Relaxed structures: CoNiSi4

In CoNiSi4, every Co atom was replaced by Ru or Pd. Each began in the structure of CoNiSi4, and the atoms and the lattice relaxed within its symmetry.

PdNiSi4 (P4/mmm), relaxed in PBE (VASP):
{"group": "P4/mmm", "cell": {"a": 3.872, "c": 5.959}, "sites": [["Ni", "1a", 0, 0, 0], ["Pd", "1d", 0.5, 0.5, 0.5], ["Si", "4i", 0, 0.5, 0.2316]]}

PdNiSi4 (P4/mmm), relaxed in r2SCAN (our DFT code):
{"group": "P4/mmm", "cell": {"a": 3.842, "c": 5.877}, "sites": [["Ni", "1a", 0, 0, 0], ["Pd", "1d", 0.5, 0.5, 0.5], ["Si", "4i", 0, 0.5, 0.2315]]}

PdNiSi4 (P4/mmm), held on the lattice of CoNiSi4, relaxed in PBEsol (our DFT code):
{"group": "P4/mmm", "cell": {"a": 3.774, "c": 5.324}, "sites": [["Ni", "1a", 0, 0, 0], ["Pd", "1d", 0.5, 0.5, 0.5], ["Si", "4i", 0, 0.5, 0.2333]]}

PdNiSi4 (P4/mmm), held on the lattice of CoNiSi4, relaxed in PBE (VASP):
{"group": "P4/mmm", "cell": {"a": 3.813, "c": 5.364}, "sites": [["Ni", "1a", 0, 0, 0], ["Pd", "1d", 0.5, 0.5, 0.5], ["Si", "4i", 0, 0.5, 0.2332]]}

PdNiSi4 (P4/mmm), held on the lattice of CoNiSi4, relaxed in r2SCAN (our DFT code):
{"group": "P4/mmm", "cell": {"a": 3.773, "c": 5.327}, "sites": [["Ni", "1a", 0, 0, 0], ["Pd", "1d", 0.5, 0.5, 0.5], ["Si", "4i", 0, 0.5, 0.2329]]}
